Relaxed structures: Y3ScAl4O12

In Y3ScAl4O12, every Al atom was replaced by Ga, In or Bi. Each began in the structure of Y3ScAl4O12, and the atoms and the lattice relaxed within its symmetry.

Y3ScAl4O12 (Pm), relaxed in r2SCAN+D3(BJ):
{"group": "Pm", "cell": {"a": 5.103, "b": 7.318, "c": 5.295, "beta": 90.3}, "sites": [["Al", "2c", 0.0022, 0.247, 0.9993], ["Al", "2c", 0.498, 0.2464, 0.5008], ["O", "1a", 0.0856, 0, 0.9582], ["O", "1a", 0.3858, 0, 0.4783], ["O", "1b", 0.5852, 0.5, 0.5175], ["O", "1b", 0.9137, 0.5, 0.0256], ["O", "2c", 0.205, 0.2962, 0.706], ["O", "2c", 0.3005, 0.2927, 0.2018], ["O", "2c", 0.7067, 0.2017, 0.7919], ["O", "2c", 0.8043, 0.193, 0.3047], ["Sc", "1a", 0.9844, 0, 0.5658], ["Y", "1a", 0.5129, 0, 0.0565], ["Y", "1b", 0.0139, 0.5, 0.4468], ["Y", "1b", 0.485, 0.5, 0.9425]]}

Y3ScGa4O12 (Pm), relaxed in PBEsol:
{"group": "Pm", "cell": {"a": 5.179, "b": 7.521, "c": 5.492, "beta": 90.14}, "sites": [["Ga", "2c", 0.002, 0.2468, 0.999], ["Ga", "2c", 0.4978, 0.246, 0.5022], ["O", "1a", 0.1101, 0, 0.9412], ["O", "1a", 0.3591, 0, 0.462], ["O", "1b", 0.6095, 0.5, 0.5336], ["O", "1b", 0.8911, 0.5, 0.0394], ["O", "2c", 0.1957, 0.3091, 0.6988], ["O", "2c", 0.3116, 0.3029, 0.1937], ["O", "2c", 0.6966, 0.1888, 0.8007], ["O", "2c", 0.814, 0.1832, 0.3149], ["Sc", "1a", 0.9764, 0, 0.5715], ["Y", "1a", 0.5183, 0, 0.071], ["Y", "1b", 0.0209, 0.5, 0.4335], ["Y", "1b", 0.479, 0.5, 0.9291]]}

Y3ScGa4O12 (Pm), relaxed in r2SCAN:
{"group": "Pm", "cell": {"a": 5.195, "b": 7.53, "c": 5.493, "beta": 90.17}, "sites": [["Ga", "2c", 0.0021, 0.2469, 0.999], ["Ga", "2c", 0.4979, 0.246, 0.5021], ["O", "1a", 0.1066, 0, 0.9429], ["O", "1a", 0.3622, 0, 0.4641], ["O", "1b", 0.6063, 0.5, 0.5319], ["O", "1b", 0.894, 0.5, 0.038], ["O", "2c", 0.1968, 0.3073, 0.6994], ["O", "2c", 0.3104, 0.3015, 0.1944], ["O", "2c", 0.6977, 0.1903, 0.7999], ["O", "2c", 0.8132, 0.1841, 0.3139], ["Sc", "1a", 0.9778, 0, 0.5707], ["Y", "1a", 0.5171, 0, 0.0691], ["Y", "1b", 0.0195, 0.5, 0.4353], ["Y", "1b", 0.4801, 0.5, 0.9308]]}

Y3ScGa4O12 (Pm), relaxed in r2SCAN+D3(BJ):
{"group": "Pm", "cell": {"a": 5.181, "b": 7.504, "c": 5.479, "beta": 90.16}, "sites": [["Ga", "2c", 0.0021, 0.2469, 0.9992], ["Ga", "2c", 0.4979, 0.2459, 0.5022], ["O", "1a", 0.1061, 0, 0.9436], ["O", "1a", 0.3628, 0, 0.4642], ["O", "1b", 0.6058, 0.5, 0.531], ["O", "1b", 0.8942, 0.5, 0.0375], ["O", "2c", 0.1962, 0.307, 0.6993], ["O", "2c", 0.3111, 0.3013, 0.1945], ["O", "2c", 0.6976, 0.1908, 0.8], ["O", "2c", 0.8133, 0.1846, 0.3139], ["Sc", "1a", 0.9779, 0, 0.5709], ["Y", "1a", 0.517, 0, 0.069], ["Y", "1b", 0.0196, 0.5, 0.4352], ["Y", "1b", 0.4801, 0.5, 0.9306]]}

Y3ScIn4O12 (Pm), unstable to distortion according to a learned potential, relaxed in PBEsol:
{"group": "Pm", "cell": {"a": 5.456, "b": 8.047, "c": 5.75, "beta": 91.24}, "sites": [["In", "2c", 0.5061, 0.2496, 0.5016], ["In", "2c", 0.9972, 0.2487, 0.9947], ["O", "1a", 0.1328, 0, 0.8985], ["O", "1a", 0.3419, 0, 0.4223], ["O", "1b", 0.6499, 0.5, 0.5681], ["O", "1b", 0.8568, 0.5, 0.0706], ["O", "2c", 0.1918, 0.3272, 0.6931], ["O", "2c", 0.3133, 0.3228, 0.1923], ["O", "2c", 0.664, 0.1851, 0.8289], ["O", "2c", 0.8295, 0.1694, 0.3265], ["Sc", "1a", 0.002, 0, 0.5401], ["Y", "1a", 0.5112, 0, 0.0609], ["Y", "1b", 0.0275, 0.5, 0.4338], ["Y", "1b", 0.474, 0.5, 0.9315]]}

Y3ScIn4O12 (Pm), unstable to distortion according to a learned potential, relaxed in r2SCAN:
{"group": "Pm", "cell": {"a": 5.46, "b": 8.077, "c": 5.759, "beta": 90.85}, "sites": [["In", "2c", 0.5035, 0.2484, 0.5021], ["In", "2c", 0.9982, 0.248, 0.9966], ["O", "1a", 0.1331, 0, 0.9024], ["O", "1a", 0.3387, 0, 0.426], ["O", "1b", 0.6454, 0.5, 0.5661], ["O", "1b", 0.8596, 0.5, 0.0693], ["O", "2c", 0.1917, 0.3268, 0.6942], ["O", "2c", 0.3155, 0.3205, 0.1911], ["O", "2c", 0.6723, 0.1812, 0.822], ["O", "2c", 0.8272, 0.1697, 0.3251], ["Sc", "1a", 0.9943, 0, 0.5448], ["Y", "1a", 0.5117, 0, 0.0606], ["Y", "1b", 0.0255, 0.5, 0.4362], ["Y", "1b", 0.475, 0.5, 0.9326]]}

Y3ScIn4O12 (Pm), unstable to distortion according to a learned potential, relaxed in r2SCAN+D3(BJ):
{"group": "Pm", "cell": {"a": 5.44, "b": 8.045, "c": 5.749, "beta": 90.66}, "sites": [["In", "2c", 0.5025, 0.2479, 0.5021], ["In", "2c", 0.9984, 0.2477, 0.9974], ["O", "1a", 0.1347, 0, 0.9037], ["O", "1a", 0.3365, 0, 0.4271], ["O", "1b", 0.6449, 0.5, 0.5658], ["O", "1b", 0.8598, 0.5, 0.0691], ["O", "2c", 0.191, 0.3267, 0.6943], ["O", "2c", 0.3169, 0.3198, 0.1901], ["O", "2c", 0.6748, 0.1795, 0.8193], ["O", "2c", 0.827, 0.1698, 0.3248], ["Sc", "1a", 0.9905, 0, 0.5485], ["Y", "1a", 0.5121, 0, 0.0617], ["Y", "1b", 0.0252, 0.5, 0.436], ["Y", "1b", 0.4751, 0.5, 0.9319]]}

Y3ScBi4O12 (Pm), unstable to distortion according to a learned potential, relaxed in PBEsol:
{"group": "Pm", "cell": {"a": 5.793, "b": 8.468, "c": 6.042, "beta": 91.21}, "sites": [["Bi", "2c", 0.4911, 0.2357, 0.5271], ["Bi", "2c", 0.9881, 0.2379, 0.9651], ["O", "1a", 0.1144, 0, 0.8109], ["O", "1a", 0.6104, 0, 0.6955], ["O", "1b", 0.3817, 0.5, 0.3633], ["O", "1b", 0.849, 0.5, 0.1045], ["O", "2c", 0.194, 0.1553, 0.2772], ["O", "2c", 0.3506, 0.3174, 0.9025], ["O", "2c", 0.688, 0.1553, 0.2373], ["O", "2c", 0.8715, 0.303, 0.6058], ["Sc", "1b", 0.495, 0.5, 0.055], ["Y", "1a", 0.4365, 0, 0.0543], ["Y", "1a", 0.9396, 0, 0.4541], ["Y", "1b", 0.007, 0.5, 0.4324]]}

Y3ScBi4O12 (Pm), unstable to distortion according to a learned potential, relaxed in r2SCAN:
{"group": "Pm", "cell": {"a": 5.872, "b": 8.371, "c": 6.172, "beta": 93.57}, "sites": [["Bi", "2c", 0.488, 0.2339, 0.5202], ["Bi", "2c", 0.9874, 0.2396, 0.9458], ["O", "1a", 0.1169, 0, 0.8118], ["O", "1a", 0.6096, 0, 0.6946], ["O", "1b", 0.3804, 0.5, 0.3548], ["O", "1b", 0.8402, 0.5, 0.0925], ["O", "2c", 0.2001, 0.1562, 0.2903], ["O", "2c", 0.3337, 0.3137, 0.9135], ["O", "2c", 0.6783, 0.1588, 0.2528], ["O", "2c", 0.9011, 0.3019, 0.6063], ["Sc", "1b", 0.488, 0.5, 0.0569], ["Y", "1a", 0.4345, 0, 0.0596], ["Y", "1a", 0.9429, 0, 0.4539], ["Y", "1b", 0.0104, 0.5, 0.4182]]}

Y3ScBi4O12 (Pm), unstable to distortion according to a learned potential, relaxed in r2SCAN+D3(BJ):
{"group": "Pm", "cell": {"a": 5.848, "b": 8.276, "c": 6.163, "beta": 93.4}, "sites": [["Bi", "2c", 0.487, 0.2351, 0.523], ["Bi", "2c", 0.9849, 0.2383, 0.9456], ["O", "1a", 0.122, 0, 0.8067], ["O", "1a", 0.616, 0, 0.7], ["O", "1b", 0.3852, 0.5, 0.3576], ["O", "1b", 0.8436, 0.5, 0.0885], ["O", "2c", 0.1974, 0.1587, 0.2895], ["O", "2c", 0.3338, 0.3135, 0.9136], ["O", "2c", 0.6772, 0.1612, 0.2527], ["O", "2c", 0.8974, 0.303, 0.6064], ["Sc", "1b", 0.49, 0.5, 0.0574], ["Y", "1a", 0.4348, 0, 0.0587], ["Y", "1a", 0.9418, 0, 0.454], ["Y", "1b", 0.0112, 0.5, 0.4157]]}

Y3ScGa4O12 (Pm), held on the lattice of Y3ScAl4O12, relaxed in HSE06:
{"group": "Pm", "cell": {"a": 5.106, "b": 7.326, "c": 5.31, "beta": 90.3}, "sites": [["Ga", "2c", 0.0011, 0.2469, 0.0013], ["Ga", "2c", 0.4982, 0.2459, 0.5013], ["O", "1a", 0.1058, 0, 0.9463], ["O", "1a", 0.3638, 0, 0.4663], ["O", "1b", 0.6043, 0.5, 0.527], ["O", "1b", 0.8953, 0.5, 0.0338], ["O", "2c", 0.1952, 0.3052, 0.6995], ["O", "2c", 0.3119, 0.301, 0.1943], ["O", "2c", 0.6971, 0.1918, 0.7996], ["O", "2c", 0.8151, 0.1854, 0.3135], ["Sc", "1a", 0.9791, 0, 0.5712], ["Y", "1a", 0.5153, 0, 0.0667], ["Y", "1b", 0.0181, 0.5, 0.4376], ["Y", "1b", 0.4814, 0.5, 0.9319]]}

Y3ScGa4O12 (Pm), held on the lattice of Y3ScAl4O12, relaxed in PBEsol:
{"group": "Pm", "cell": {"a": 5.102, "b": 7.33, "c": 5.313, "beta": 90.26}, "sites": [["Ga", "2c", 0.0009, 0.2469, 0.0014], ["Ga", "2c", 0.4982, 0.2459, 0.5014], ["O", "1a", 0.1077, 0, 0.9465], ["O", "1a", 0.3618, 0, 0.4661], ["O", "1b", 0.606, 0.5, 0.5266], ["O", "1b", 0.8937, 0.5, 0.0334], ["O", "2c", 0.1941, 0.3057, 0.6988], ["O", "2c", 0.3129, 0.3015, 0.1936], ["O", "2c", 0.6958, 0.191, 0.8003], ["O", "2c", 0.8163, 0.1849, 0.3145], ["Sc", "1a", 0.9782, 0, 0.5728], ["Y", "1a", 0.5163, 0, 0.0687], ["Y", "1b", 0.0193, 0.5, 0.4357], ["Y", "1b", 0.4807, 0.5, 0.9302]]}

Y3ScGa4O12 (Pm), held on the lattice of Y3ScAl4O12, relaxed in r2SCAN:
{"group": "Pm", "cell": {"a": 5.118, "b": 7.342, "c": 5.313, "beta": 90.31}, "sites": [["Ga", "2c", 0.0011, 0.2469, 0.0013], ["Ga", "2c", 0.4981, 0.2459, 0.5012], ["O", "1a", 0.1041, 0, 0.9484], ["O", "1a", 0.3649, 0, 0.4678], ["O", "1b", 0.6029, 0.5, 0.5249], ["O", "1b", 0.8966, 0.5, 0.0322], ["O", "2c", 0.1956, 0.3042, 0.6998], ["O", "2c", 0.3113, 0.3004, 0.1948], ["O", "2c", 0.6976, 0.1925, 0.799], ["O", "2c", 0.8149, 0.1859, 0.3132], ["Sc", "1a", 0.9794, 0, 0.5714], ["Y", "1a", 0.5152, 0, 0.066], ["Y", "1b", 0.0179, 0.5, 0.4383], ["Y", "1b", 0.4817, 0.5, 0.9326]]}

Y3ScGa4O12 (Pm), held on the lattice of Y3ScAl4O12, relaxed in r2SCAN+D3(BJ):
{"group": "Pm", "cell": {"a": 5.103, "b": 7.318, "c": 5.295, "beta": 90.3}, "sites": [["Ga", "2c", 0.001, 0.247, 0.0015], ["Ga", "2c", 0.4982, 0.2459, 0.5011], ["O", "1a", 0.1037, 0, 0.9489], ["O", "1a", 0.3653, 0, 0.4684], ["O", "1b", 0.6026, 0.5, 0.524], ["O", "1b", 0.897, 0.5, 0.0317], ["O", "2c", 0.1953, 0.3038, 0.6997], ["O", "2c", 0.3115, 0.3002, 0.1946], ["O", "2c", 0.6974, 0.1926, 0.799], ["O", "2c", 0.8151, 0.186, 0.3133], ["Sc", "1a", 0.9796, 0, 0.5716], ["Y", "1a", 0.515, 0, 0.066], ["Y", "1b", 0.0179, 0.5, 0.4384], ["Y", "1b", 0.4819, 0.5, 0.9325]]}
